Relaxed structures: Zn5Ge3O8

In Zn5Ge3O8 at 1 GPa, every Ge atom was replaced by Mg, Cu or Cd. Each began in the structure of Zn5Ge3O8, and the atoms and the lattice relaxed at 1 GPa within its symmetry.

Zn5Mg3O8 (C2/m), at 1 GPa, relaxed in rev-vdW-DF2 (VASP):
{"group": "C2/m", "cell": {"a": 4.272, "b": 4.271, "c": 17.069, "beta": 90.0}, "sites": [["Mg", "2b", 0, 0.5, 0], ["Mg", "4i", 0.0001, 0.5, 0.2486], ["O", "2a", 0, 0, 0], ["O", "2c", 0, 0, 0.5], ["O", "4i", 0.0001, 0.5, 0.1244], ["O", "4i", 0.0001, 0, 0.2489], ["O", "4i", 0.0001, 0.5, 0.3729], ["Zn", "2d", 0, 0.5, 0.5], ["Zn", "4i", 0.0001, 0, 0.1245], ["Zn", "4i", 0.0001, 0, 0.3742]]}

Zn5Cu3O8 (Cm), at 1 GPa, relaxed in rev-vdW-DF2 (VASP):
{"group": "Cm", "cell": {"a": 5.572, "b": 3.216, "c": 21.158, "beta": 95.05}, "sites": [["Cu", "2a", 0.0526, 0, 0.1061], ["Cu", "2a", 0.3856, 0.5, 0.6056], ["Cu", "2a", 0.4692, 0.5, 0.856], ["O", "2a", 0.0207, 0, 0.0095], ["O", "2a", 0.1455, 0.5, 0.8845], ["O", "2a", 0.2288, 0, 0.635], ["O", "2a", 0.2704, 0.5, 0.2594], ["O", "2a", 0.3543, 0.5, 0.5101], ["O", "2a", 0.395, 0, 0.1333], ["O", "2a", 0.4374, 0.5, 0.7601], ["O", "2a", 0.4794, 0, 0.3852], ["Zn", "2a", 0.011, 0.5, 0.4801], ["Zn", "2a", 0.1776, 0.5, 0.98], ["Zn", "2a", 0.2606, 0, 0.7301], ["Zn", "2a", 0.3022, 0.5, 0.354], ["Zn", "2a", 0.4266, 0, 0.2279]]}

Zn5Cd3O8 (Cm), at 1 GPa, relaxed in rev-vdW-DF2 (VASP):
{"group": "Cm", "cell": {"a": 5.794, "b": 3.345, "c": 22.502, "beta": 94.92}, "sites": [["Cd", "2a", 0.0357, 0, 0.1118], ["Cd", "2a", 0.2835, 0, 0.8553], ["Cd", "2a", 0.4548, 0, 0.3683], ["O", "2a", 0.0029, 0, 0.0134], ["O", "2a", 0.1314, 0.5, 0.8992], ["O", "2a", 0.1736, 0, 0.5265], ["O", "2a", 0.217, 0.5, 0.1558], ["O", "2a", 0.25, 0, 0.7567], ["O", "2a", 0.3027, 0.5, 0.4123], ["O", "2a", 0.3783, 0.5, 0.6416], ["O", "2a", 0.422, 0, 0.27], ["Zn", "2a", 0.1606, 0.5, 0.9862], ["Zn", "2a", 0.2025, 0, 0.6144], ["Zn", "2a", 0.2462, 0.5, 0.2427], ["Zn", "2a", 0.3312, 0.5, 0.4993], ["Zn", "2a", 0.4077, 0.5, 0.7296]]}
